Monoclinic Pb8Se3S3 from first principles

This crystal was derived from Ca4S3 (R-3m) by replacing Ca by Pb, then replacing 50% of the S by Se in an ordered pattern.

The geometry is from PBEsol (420 eV cutoff) under symmetry constraints. Values from the hybrid HSE06 and the machine-learned potential SevenNet-l3i5 follow a separate relaxation.

Computing times, on virtual CPUs of a shared AMD EPYC server
Method | k-points | One run
PBEsol | 9×5×9 | 2.7 min on 2 CPUs
r2SCAN | 9×5×9 | 58 s on 4 CPUs
HISS | 9×5×9 | 1.9 min on 16 CPUs
HSE06 | 9×5×9 | 1.9 min on 16 CPUs
SevenNet-l3i5 | n/a | under 1 s on 1 CPU
One run is the wall time to compute the 14-atom cell from scratch, at fixed geometry with those k-points, plus any analysis of its bands, orbitals and charges, which differs between methods.

A machine-learned potential finds that this structure, once disturbed, distorts and gains at least 13 meV per atom. The formation energy's elemental references include the S8 molecule. HSE06 tends to make a metal's bands too wide and its moments too large, so a GGA is often nearer to measurement. The density of states is a broadened average over interpolated bands, and can be 20% or more from the value at the Fermi level itself.

Method | Formation energy (eV/atom) | Volume per atom (Å³) | Bulk modulus (GPa) | Density of states within 0.4 eV of E_F (states/eV per atom)
PBEsol | −0.350 | 27.49 | n/a | 0.36
HSE06 | −0.345 | 28.54 | n/a | 0.32
SevenNet-l3i5 | −0.374 | 30.20 | 27 | n/a

It has no band gap in PBEsol. It has none in HISS or HSE06 either.

At 0 K, SevenNet-l3i5 finds a vibration that is very soft or unstable.

The crystal is monoclinic (C2/m). Its primitive cell in POSCAR format:
Pb8Se3S3
1.0
-4.0117 0 0
0 -7.0485 0.0335
-2.0058 1.1106 13.6034
Se S Pb
3 3 8
Direct
0 0 0
0.142 0.6188 0.716
0.858 0.3812 0.284
0.5 0.5 0
0.6334 0.1252 0.7332
0.3666 0.8748 0.2668
0.8011 0.0343 0.3979
0.293 0.594 0.414
0.1989 0.9657 0.6021
0.707 0.406 0.586
0.9338 0.6806 0.1324
0.431 0.1954 0.1379
0.0662 0.3194 0.8676
0.569 0.8046 0.8621